Relaxed structures: Na2CdTiO4

The amount of Pb in Na2CdTiO4 was varied, by putting it in place of one Na atom (site 2 of 2) in cells of 40 and 16 atoms. In each cell the atoms and the lattice relaxed.

Na2CdTiO4 (I-4), relaxed in r2SCAN:
{"group": "I-4", "cell": {"a": 5.097, "c": 9.226}, "sites": [["Cd", "2b", 0, 0, 0.5], ["Na", "2a", 0, 0, 0], ["Na", "2d", 0, 0.5, 0.75], ["O", "8g", 0.2005, 0.2823, 0.3614], ["Ti", "2c", 0, 0.5, 0.25]]}

Pb substituting for Na (site 2 of 2) in Na2CdTiO4 (I-4), 10% Pb, spin-polarized, relaxed in r2SCAN:
{"group": "I-4", "cell": {"a": 11.477, "c": 9.281}, "sites": [["Cd", "2c", 0, 0.5, 0.25], ["Cd", "8g", 0.0951, 0.1955, 0.7481], ["Na", "2d", 0, 0.5, 0.75], ["Na", "8g", 0.1005, 0.2041, 0.2532], ["Na", "8g", 0.1057, 0.7013, 0.5034], ["O", "8g", 0.0277, 0.3359, 0.8855], ["O", "8g", 0.0408, 0.8739, 0.609], ["O", "8g", 0.0641, 0.3642, 0.3959], ["O", "8g", 0.0671, 0.813, 0.1159], ["O", "8g", 0.2267, 0.7325, 0.8849], ["Pb", "2a", 0, 0, 0], ["Ti", "2b", 0, 0, 0.5], ["Ti", "8g", 0.1013, 0.6915, 0.9949]]}

Pb substituting for Na (site 2 of 2) in Na2CdTiO4 (I-4), 10% Pb, spin-polarized, relaxed in PBEsol:
{"group": "I-4", "cell": {"a": 11.469, "c": 9.258}, "sites": [["Cd", "2a", 0, 0, 0], ["Cd", "8g", 0.096, 0.6969, 0.4961], ["Na", "2b", 0, 0, 0.5], ["Na", "8g", 0.1012, 0.7043, 0.0044], ["Na", "8g", 0.1043, 0.2009, 0.2527], ["O", "8g", 0.0278, 0.8348, 0.636], ["O", "8g", 0.0403, 0.374, 0.3596], ["O", "8g", 0.0656, 0.3176, 0.8656], ["O", "8g", 0.0667, 0.8656, 0.1449], ["O", "8g", 0.2261, 0.2333, 0.6361], ["Pb", "2d", 0, 0.5, 0.75], ["Ti", "2c", 0, 0.5, 0.25], ["Ti", "8g", 0.1003, 0.194, 0.7459]]}

Pb substituting for Na (site 2 of 2) in Na2CdTiO4 (I-4), 25% Pb, spin-polarized, relaxed in r2SCAN:
16
Lattice="-2.6091 2.6188 -4.6427 2.6091 -2.6188 -4.6427 -5.2184 -5.238 0" pbc="T T T"
Ti 0 -2.619 -6.928
Na -2.609 0 -6.923
O -4.205 -3.674 -5.911
O -0.987 -1.454 -5.923
Cd -5.137 -5.244 -4.648
Cd -0.082 -5.232 -4.648
Na -2.581 -2.571 -4.64
Na -2.637 2.571 -4.64
O -3.712 -0.936 -3.403
O -1.506 0.936 -3.403
O -3.732 -6.309 -3.331
O -1.486 -4.167 -3.331
Ti -2.609 -5.238 -2.362
Pb -5.218 -2.619 -2.359
O -3.622 -4.183 -1.268
O -1.622 -1.165 -1.28

Pb substituting for Na (site 2 of 2) in Na2CdTiO4 (I-4), 25% Pb, spin-polarized, relaxed in PBEsol:
16
Lattice="-2.5855 2.6007 -4.6586 2.5855 -2.6007 -4.6586 -5.1936 -5.224 0" pbc="T T T"
Na -0.05 -0.051 -9.314
Ti -0.006 -2.606 -6.97
Na -2.591 -0.006 -6.942
O -0.975 -1.444 -5.957
O -4.155 -3.674 -5.918
Cd -5.097 -5.246 -4.668
Cd -0.108 -5.191 -4.668
Na -2.547 -2.561 -4.656
O -3.703 -0.944 -3.424
O -1.479 0.933 -3.424
O -3.709 -6.286 -3.323
O -1.496 -4.151 -3.323
Pb -5.188 -2.618 -2.388
Ti -2.602 -5.218 -2.346
O -3.635 -4.162 -1.26
O -1.622 -1.168 -1.298
